Relaxed structures: Cu3PS4

In Cu3PS4, one Cu atom in 12 (site 1 of 2) was replaced by Mn, Pd or Hg. All runs used one cell of 32 atoms, in which the atoms and the lattice relaxed.

Mn substituting for Cu (site 1 of 2) in Cu3PS4 (Pmn21), 1 in 12, spin-polarized, relaxed in r2SCAN:
32
Lattice="0 6.3139 6.0601 0 -6.298 6.0436 7.2853 0.0079 6.0518" pbc="T T T"
S 0 -0.86 2.372
P 0 1.12 3.05
S 0 -5.081 5.088
S 0 1.125 5.126
S 3.632 0.869 5.334
S 1.886 -2.081 5.356
Mn 0 5.353 6.028
Cu 1.863 -4.25 6.113
P 3.616 -1.1 6.05
Cu 0 -0.956 6.074
Cu 1.838 2.042 6.115
S 3.62 -1.11 8.148
S 3.666 5.196 8.156
S 0 -0.831 8.349
S 1.723 -4.214 8.377
S 1.736 2.112 8.373
S 5.562 2.092 8.385
P 0 1.136 9.045
Cu 3.644 -5.338 9.1
Cu 1.782 -2.043 9.125
Cu 5.453 -2.038 9.134
Cu 3.641 0.968 9.109
Cu 1.832 4.267 9.143
Cu 5.503 4.263 9.133
S 1.886 -2.118 11.376
S 5.399 -2.073 11.408
S 3.653 0.877 11.386
S 5.399 4.188 11.384
P 3.67 -1.092 12.102
Cu 5.423 -4.243 12.165
Cu 5.447 2.05 12.167
S 5.549 2.119 14.425

Mn substituting for Cu (site 1 of 2) in Cu3PS4 (Pmn21), 1 in 12, spin-polarized, relaxed in PBEsol:
32
Lattice="0 6.2499 6.0028 0 -6.2431 5.9957 7.1989 0.0034 5.9993" pbc="T T T"
S 0 -0.876 2.286
P 0 1.105 3.013
S 0 -5.103 5.109
S 0 1.113 5.101
S 1.851 -2.085 5.298
S 3.594 0.875 5.272
P 3.579 -1.091 5.997
Cu 0 -0.954 6.01
Mn 0 5.291 5.976
Cu 1.831 -4.221 6.069
Cu 1.821 2.021 6.061
S 3.584 -1.104 8.096
S 3.614 5.142 8.1
S 1.729 -4.157 8.309
S 0 -0.853 8.261
S 1.739 2.096 8.295
S 5.47 2.089 8.312
Cu 3.602 -5.288 9.014
Cu 3.597 0.959 9.018
P 0 1.115 8.981
Cu 1.762 -2.017 9.058
Cu 5.409 -2.019 9.052
Cu 1.79 4.227 9.056
Cu 5.437 4.229 9.062
S 1.851 -2.102 11.291
S 5.348 -2.081 11.297
S 3.605 0.878 11.272
S 5.348 4.145 11.294
P 3.62 -1.088 11.997
Cu 5.368 -4.218 12.068
Cu 5.378 2.024 12.061
S 5.46 2.1 14.294

Mn substituting for Cu (site 1 of 2) in Cu3PS4 (Pmn21), 1 in 12, spin-polarized, relaxed in r2SCAN+rVV10:
32
Lattice="0 6.2842 6.0413 0 -6.2692 6.0256 7.2497 0.0075 6.0335" pbc="T T T"
S 0 -0.861 2.358
P 0 1.115 3.041
S 0 -5.058 5.079
S 0 1.12 5.114
S 1.873 -2.078 5.338
S 3.616 0.865 5.311
P 3.598 -1.097 6.031
Mn 0 5.329 6.01
Cu 1.855 -4.236 6.101
Cu 0 -0.954 6.055
Cu 1.833 2.028 6.1
S 3.603 -1.104 8.124
S 3.647 5.173 8.132
S 0 -0.832 8.321
S 1.733 2.106 8.346
S 1.721 -4.189 8.352
S 5.529 2.087 8.36
P 0 1.132 9.018
Cu 3.627 -5.308 9.069
Cu 1.774 -2.031 9.1
Cu 5.428 -2.027 9.109
Cu 3.622 0.969 9.077
Cu 1.822 4.25 9.117
Cu 5.476 4.246 9.107
S 1.879 -2.113 11.341
S 3.634 0.873 11.345
S 5.371 4.164 11.349
S 5.377 -2.07 11.372
Cu 5.394 -4.228 12.134
P 3.652 -1.09 12.065
Cu 5.417 2.035 12.134
S 5.516 2.114 14.379

Pd substituting for Cu (site 1 of 2) in Cu3PS4 (Pmn21), 1 in 12, spin-polarized, relaxed in r2SCAN:
32
Lattice="0 6.2411 6.0718 0 -6.2329 6.0636 7.3214 0.0041 6.0677" pbc="T T T"
S 0 -0.864 2.408
P 0 1.076 3.065
S 0 -5.181 5.111
S 0 1.191 5.155
S 1.87 -2.044 5.382
S 3.651 0.885 5.355
Pd 0 5.053 6.012
Cu 1.803 -4.223 6.109
P 3.6 -1.076 6.067
Cu 0 -0.883 6.108
Cu 1.853 2.074 6.149
S 3.662 -1.103 8.151
S 3.659 5.134 8.155
S 1.719 -4.182 8.391
S 0 -0.852 8.378
S 1.737 2.077 8.412
S 5.603 2.055 8.396
Cu 3.649 -5.273 9.136
Cu 1.824 -2.022 9.119
Cu 3.673 0.964 9.14
P 0 1.104 9.097
Cu 5.497 4.215 9.123
Cu 5.489 -2.005 9.178
Cu 1.833 4.232 9.182
S 2.065 -2.063 11.367
S 5.451 -2.04 11.449
S 3.67 0.889 11.423
S 5.257 4.174 11.371
P 3.722 -1.072 12.135
Cu 5.518 -4.219 12.177
Cu 5.468 2.078 12.217
S 5.585 2.082 14.48

Pd substituting for Cu (site 1 of 2) in Cu3PS4 (Pmn21), 1 in 12, spin-polarized, relaxed in PBEsol:
32
Lattice="0 6.1951 6.0208 0 -6.2033 6.0294 7.222 -0.0041 6.0251" pbc="T T T"
S 0 -0.914 2.388
P 0 1.053 3.04
S 0 -5.087 5.078
S 0 1.153 5.137
S 1.841 -2.063 5.343
S 3.614 0.875 5.289
P 3.592 -1.096 6.015
Cu 1.803 -4.213 6.08
Cu 0 -0.905 6.067
Cu 1.844 2.027 6.081
Pd 0 5.187 6.078
S 3.615 -1.108 8.115
S 3.607 5.091 8.111
S 1.718 -4.155 8.332
S 0 -0.873 8.312
S 5.504 2.044 8.327
S 1.747 2.065 8.316
P 0 1.107 9.022
Cu 3.601 -5.254 9.064
Cu 1.799 -2.017 9.071
Cu 5.402 -2.021 9.128
Cu 3.621 0.946 9.06
Cu 1.82 4.178 9.124
Cu 5.423 4.183 9.067
S 1.943 -2.078 11.302
S 3.608 0.871 11.314
S 5.279 4.121 11.297
S 5.381 -2.068 11.368
P 3.63 -1.1 12.041
Cu 5.419 -4.217 12.106
Cu 5.378 2.023 12.106
S 5.475 2.06 14.341

Pd substituting for Cu (site 1 of 2) in Cu3PS4 (Pmn21), 1 in 12, spin-polarized, relaxed in r2SCAN+rVV10:
32
Lattice="0 6.2116 6.0536 0 -6.2025 6.0444 7.2866 0.0045 6.049" pbc="T T T"
S 0 -0.867 2.396
P 0 1.071 3.054
S 0 -5.159 5.099
S 0 1.187 5.141
S 3.633 0.887 5.334
S 1.855 -2.037 5.364
P 3.583 -1.071 6.047
Pd 0 5.027 6.005
Cu 1.796 -4.205 6.091
Cu 0 -0.878 6.09
Cu 1.844 2.064 6.134
S 3.646 -1.096 8.127
S 3.64 5.111 8.132
S 0 -0.854 8.35
S 1.716 -4.158 8.361
S 5.571 2.049 8.366
S 1.734 2.071 8.385
Cu 3.632 -5.242 9.107
Cu 1.816 -2.011 9.091
Cu 3.655 0.965 9.111
P 0 1.098 9.07
Cu 5.471 4.196 9.096
Cu 5.461 -1.994 9.154
Cu 1.825 4.213 9.159
S 2.052 -2.056 11.327
S 5.235 4.151 11.331
S 5.432 -2.032 11.413
S 3.653 0.892 11.383
Cu 5.491 -4.2 12.14
P 3.704 -1.066 12.096
Cu 5.443 2.069 12.183
S 5.552 2.075 14.434

Hg substituting for Cu (site 1 of 2) in Cu3PS4 (Pmn21), 1 in 12, relaxed in r2SCAN:
32
Lattice="0 6.2989 6.1338 0 -6.2005 6.0321 7.4591 0.0492 6.083" pbc="T T T"
S 0 -0.789 2.524
P 0 1.183 3.131
S 0 -5.039 5.092
S 0 1.365 5.232
S 1.829 -1.942 5.415
S 3.74 0.927 5.35
P 3.614 -1.034 6.029
Cu 1.857 -4.175 6.095
Cu 0 -0.745 6.165
Cu 1.926 2.035 6.241
Hg 0 4.723 6.162
S 3.759 -1.039 8.121
S 3.7 5.21 8.172
S 1.742 -4.11 8.378
S 5.717 2.139 8.429
S 0 -0.754 8.451
S 1.768 2.159 8.479
Cu 1.869 -1.926 9.027
Cu 3.706 -5.229 9.094
Cu 3.753 1.021 9.145
Cu 5.59 4.323 9.078
Cu 5.595 -1.928 9.199
P 0 1.22 9.17
Cu 1.864 4.322 9.25
S 2.384 -2.131 11.241
S 5.075 4.119 11.292
S 3.719 0.976 11.433
S 5.63 -1.893 11.498
P 3.845 -0.985 12.112
Cu 5.602 -4.126 12.178
Cu 5.533 2.084 12.324
S 5.691 2.209 14.562

Hg substituting for Cu (site 1 of 2) in Cu3PS4 (Pmn21), 1 in 12, relaxed in PBEsol:
32
Lattice="0 6.2213 6.0095 0 -6.2341 6.0228 7.3769 -0.0064 6.0162" pbc="T T T"
S 0 -0.915 2.53
P 0 1.156 3.037
S 0 -4.864 5.054
S 0 1.171 5.166
S 1.882 -2.044 5.344
S 3.706 0.874 5.274
P 3.628 -1.083 6.01
Hg 0 5.25 6.027
Cu 1.898 -4.209 6.093
Cu 0 -0.911 6.08
Cu 1.893 1.955 6.086
S 3.698 -1.127 8.105
S 3.679 5.101 8.098
S 1.838 -4.201 8.332
S 0 -0.902 8.345
S 1.854 2.048 8.317
S 5.538 2.027 8.325
P 0 1.142 8.942
Cu 3.687 -5.299 9.044
Cu 1.841 -2.038 9.001
Cu 3.69 0.929 9.038
Cu 5.536 4.189 8.994
Cu 5.5 -2.058 9.101
Cu 1.877 4.17 9.094
S 2.12 -2.187 11.237
S 5.257 4.041 11.231
S 3.671 0.867 11.29
S 5.495 -2.05 11.36
P 3.749 -1.089 12.026
Cu 5.479 -4.216 12.109
Cu 5.484 1.948 12.102
S 5.523 2.042 14.333

Hg substituting for Cu (site 1 of 2) in Cu3PS4 (Pmn21), 1 in 12, relaxed in r2SCAN+rVV10:
32
Lattice="0 6.2719 6.1199 0 -6.1644 6.0086 7.4185 0.0538 6.0642" pbc="T T T"
S 0 -0.785 2.502
P 0 1.183 3.12
S 0 -5.038 5.084
S 0 1.366 5.218
S 3.718 0.936 5.33
S 1.813 -1.931 5.396
P 3.595 -1.02 6.008
Cu 1.844 -4.153 6.071
Cu 0 -0.732 6.145
Cu 1.915 2.032 6.232
Hg 0 4.661 6.16
S 3.744 -1.025 8.096
S 3.675 5.193 8.152
S 1.74 -4.078 8.343
S 0 -0.748 8.418
S 5.679 2.141 8.399
S 1.766 2.159 8.46
Cu 1.859 -1.905 8.997
Cu 3.683 -5.189 9.059
Cu 3.736 1.029 9.115
P 0 1.217 9.149
Cu 5.56 4.313 9.052
Cu 5.566 -1.908 9.175
Cu 1.853 4.31 9.231
S 2.368 -2.112 11.197
S 5.05 4.106 11.252
S 3.7 0.99 11.394
S 5.606 -1.877 11.46
Cu 5.574 -4.099 12.136
P 3.824 -0.967 12.073
Cu 5.504 2.086 12.296
S 5.653 2.212 14.524
